Relaxed structures: BeMg3Te4

A uniaxial stress strained BeMg3Te4 along [010]. Positive strain is tensile. Indices refer to the conventional cell of the ordered crystal (Cm). On the cubic axes of the simpler crystal in which Be and Mg aren't told apart, [010] is of the type <110>. The atoms and the rest of the lattice relaxed, so that the only stress is the imposed one.

BeMg3Te4 (Cm), relaxed in PBEsol (our DFT code):
{"group": "Cm", "cell": {"a": 14.65, "b": 4.35, "c": 7.686, "beta": 99.3}, "sites": [["Be", "2a", 0.0006, 0, 0.9984], ["Mg", "2a", 0.2442, 0.5, 0.2365], ["Mg", "2a", 0.2528, 0, 0.7604], ["Mg", "2a", 0.4999, 0, 0.4985], ["Te", "2a", 0.0516, 0.5, 0.1577], ["Te", "2a", 0.0604, 0, 0.7167], ["Te", "2a", 0.3081, 0, 0.4365], ["Te", "2a", 0.3324, 0.5, 0.9452]]}

BeMg3Te4 (Cm), relaxed in SCAN+rVV10 (VASP):
{"group": "Cm", "cell": {"a": 14.655, "b": 4.367, "c": 7.691, "beta": 99.37}, "sites": [["Be", "2a", 0.5, 0.5, 0.9979], ["Mg", "2a", 0.0001, 0.5, 0.499], ["Mg", "2a", 0.2447, 0.5, 0.2381], ["Mg", "2a", 0.253, 0, 0.7597], ["Te", "2a", 0.0523, 0.5, 0.1597], ["Te", "2a", 0.0607, 0, 0.7148], ["Te", "2a", 0.3084, 0, 0.4363], ["Te", "2a", 0.3308, 0.5, 0.9445]]}

BeMg3Te4 (Cm), -0.5% uniaxial strain along [010], relaxed in r2SCAN (our DFT code):
{"group": "Cm", "cell": {"a": 14.726, "b": 4.368, "c": 7.736, "beta": 99.28}, "sites": [["Be", "2a", 0.0001, 0, 0.9975], ["Mg", "2a", 0.2448, 0.5, 0.2377], ["Mg", "2a", 0.2529, 0, 0.7595], ["Mg", "2a", 0.4996, 0, 0.4988], ["Te", "2a", 0.0526, 0.5, 0.1602], ["Te", "2a", 0.0607, 0, 0.7148], ["Te", "2a", 0.3082, 0, 0.4367], ["Te", "2a", 0.3311, 0.5, 0.9449]]}

BeMg3Te4 (Cm), -0.5% uniaxial strain along [010], relaxed in PBEsol (our DFT code):
{"group": "Cm", "cell": {"a": 14.659, "b": 4.328, "c": 7.701, "beta": 99.18}, "sites": [["Be", "2a", 0.0006, 0, 0.9985], ["Mg", "2a", 0.2441, 0.5, 0.236], ["Mg", "2a", 0.2526, 0, 0.76], ["Mg", "2a", 0.4998, 0, 0.4983], ["Te", "2a", 0.0517, 0.5, 0.158], ["Te", "2a", 0.0604, 0, 0.717], ["Te", "2a", 0.3082, 0, 0.4369], ["Te", "2a", 0.3325, 0.5, 0.9454]]}

BeMg3Te4 (Cm), -0.5% uniaxial strain along [010], relaxed in SCAN+rVV10 (VASP):
{"group": "Cm", "cell": {"a": 14.663, "b": 4.345, "c": 7.705, "beta": 99.25}, "sites": [["Be", "2a", 0.5, 0.5, 0.998], ["Mg", "2a", 0, 0.5, 0.4988], ["Mg", "2a", 0.2446, 0.5, 0.2375], ["Mg", "2a", 0.2528, 0, 0.7592], ["Te", "2a", 0.0524, 0.5, 0.1599], ["Te", "2a", 0.0607, 0, 0.7152], ["Te", "2a", 0.3085, 0, 0.4366], ["Te", "2a", 0.331, 0.5, 0.9447]]}

BeMg3Te4 (Cm), -1% uniaxial strain along [010], relaxed in r2SCAN (our DFT code):
{"group": "Cm", "cell": {"a": 14.734, "b": 4.346, "c": 7.75, "beta": 99.17}, "sites": [["Be", "2a", 0.0001, 0, 0.9976], ["Mg", "2a", 0.2447, 0.5, 0.2372], ["Mg", "2a", 0.2528, 0, 0.759], ["Mg", "2a", 0.4995, 0, 0.4986], ["Te", "2a", 0.0526, 0.5, 0.1604], ["Te", "2a", 0.0608, 0, 0.7151], ["Te", "2a", 0.3083, 0, 0.437], ["Te", "2a", 0.3312, 0.5, 0.9451]]}

BeMg3Te4 (Cm), -1% uniaxial strain along [010], relaxed in PBEsol (our DFT code):
{"group": "Cm", "cell": {"a": 14.668, "b": 4.306, "c": 7.715, "beta": 99.06}, "sites": [["Be", "2a", 0.0006, 0, 0.9985], ["Mg", "2a", 0.244, 0.5, 0.2355], ["Mg", "2a", 0.2525, 0, 0.7595], ["Mg", "2a", 0.4997, 0, 0.498], ["Te", "2a", 0.0518, 0.5, 0.1583], ["Te", "2a", 0.0605, 0, 0.7174], ["Te", "2a", 0.3083, 0, 0.4372], ["Te", "2a", 0.3327, 0.5, 0.9456]]}

BeMg3Te4 (Cm), -1% uniaxial strain along [010], relaxed in SCAN+rVV10 (VASP):
{"group": "Cm", "cell": {"a": 14.672, "b": 4.323, "c": 7.719, "beta": 99.13}, "sites": [["Be", "2a", 0.5, 0.5, 0.998], ["Mg", "2a", 0.2445, 0.5, 0.237], ["Mg", "2a", 0.2526, 0, 0.7588], ["Mg", "2a", 0.4999, 0, 0.4985], ["Te", "2a", 0.0525, 0.5, 0.1602], ["Te", "2a", 0.0608, 0, 0.7156], ["Te", "2a", 0.3086, 0, 0.437], ["Te", "2a", 0.3311, 0.5, 0.945]]}

BeMg3Te4 (Cm), -1.5% uniaxial strain along [010], relaxed in r2SCAN (our DFT code):
{"group": "Cm", "cell": {"a": 14.743, "b": 4.324, "c": 7.764, "beta": 99.05}, "sites": [["Be", "2a", 0.0002, 0, 0.9976], ["Mg", "2a", 0.2446, 0.5, 0.2366], ["Mg", "2a", 0.2526, 0, 0.7586], ["Mg", "2a", 0.4994, 0, 0.4983], ["Te", "2a", 0.0527, 0.5, 0.1606], ["Te", "2a", 0.0608, 0, 0.7155], ["Te", "2a", 0.3084, 0, 0.4374], ["Te", "2a", 0.3313, 0.5, 0.9453]]}

BeMg3Te4 (Cm), -1.5% uniaxial strain along [010], relaxed in PBEsol (our DFT code):
{"group": "Cm", "cell": {"a": 14.677, "b": 4.284, "c": 7.729, "beta": 98.94}, "sites": [["Be", "2a", 0.0006, 0, 0.9985], ["Mg", "2a", 0.2439, 0.5, 0.2349], ["Mg", "2a", 0.2523, 0, 0.7591], ["Mg", "2a", 0.4996, 0, 0.4978], ["Te", "2a", 0.0519, 0.5, 0.1586], ["Te", "2a", 0.0606, 0, 0.7177], ["Te", "2a", 0.3084, 0, 0.4375], ["Te", "2a", 0.3328, 0.5, 0.9459]]}

BeMg3Te4 (Cm), -1.5% uniaxial strain along [010], relaxed in SCAN+rVV10 (VASP):
{"group": "Cm", "cell": {"a": 14.681, "b": 4.302, "c": 7.733, "beta": 99.01}, "sites": [["Be", "2a", 0.5, 0.5, 0.9981], ["Mg", "2a", 0.2444, 0.5, 0.2364], ["Mg", "2a", 0.2524, 0, 0.7583], ["Mg", "2a", 0.4998, 0, 0.4983], ["Te", "2a", 0.0526, 0.5, 0.1604], ["Te", "2a", 0.0608, 0, 0.7159], ["Te", "2a", 0.3087, 0, 0.4373], ["Te", "2a", 0.3313, 0.5, 0.9452]]}

BeMg3Te4 (Cm), -1.5% uniaxial strain along [010], other dimensions held, relaxed in r2SCAN (our DFT code):
{"group": "Cm", "cell": {"a": 14.718, "b": 4.324, "c": 7.723, "beta": 99.41}, "sites": [["Be", "2a", 0.0002, 0, 0.998], ["Mg", "2a", 0.2446, 0.5, 0.2362], ["Mg", "2a", 0.2524, 0, 0.7585], ["Mg", "2a", 0.4994, 0, 0.4984], ["Te", "2a", 0.0527, 0.5, 0.1609], ["Te", "2a", 0.0608, 0, 0.7157], ["Te", "2a", 0.3084, 0, 0.4371], ["Te", "2a", 0.3314, 0.5, 0.9451]]}

BeMg3Te4 (Cm), -1.5% uniaxial strain along [010], other dimensions held, relaxed in PBEsol (our DFT code):
{"group": "Cm", "cell": {"a": 14.65, "b": 4.284, "c": 7.686, "beta": 99.3}, "sites": [["Be", "2a", 0.0007, 0, 0.9989], ["Mg", "2a", 0.2439, 0.5, 0.2344], ["Mg", "2a", 0.2521, 0, 0.759], ["Mg", "2a", 0.4996, 0, 0.4979], ["Te", "2a", 0.0519, 0.5, 0.1589], ["Te", "2a", 0.0605, 0, 0.718], ["Te", "2a", 0.3084, 0, 0.4373], ["Te", "2a", 0.3329, 0.5, 0.9456]]}

BeMg3Te4 (Cm), -1.5% uniaxial strain along [010], other dimensions held, relaxed in SCAN+rVV10 (VASP):
{"group": "Cm", "cell": {"a": 14.655, "b": 4.302, "c": 7.691, "beta": 99.37}, "sites": [["Be", "2a", 0.0001, 0, 0.9985], ["Mg", "2a", 0.2444, 0.5, 0.236], ["Mg", "2a", 0.2522, 0, 0.7582], ["Mg", "2a", 0.4998, 0, 0.4983], ["Te", "2a", 0.0526, 0.5, 0.1607], ["Te", "2a", 0.0607, 0, 0.7162], ["Te", "2a", 0.3087, 0, 0.4371], ["Te", "2a", 0.3314, 0.5, 0.945]]}
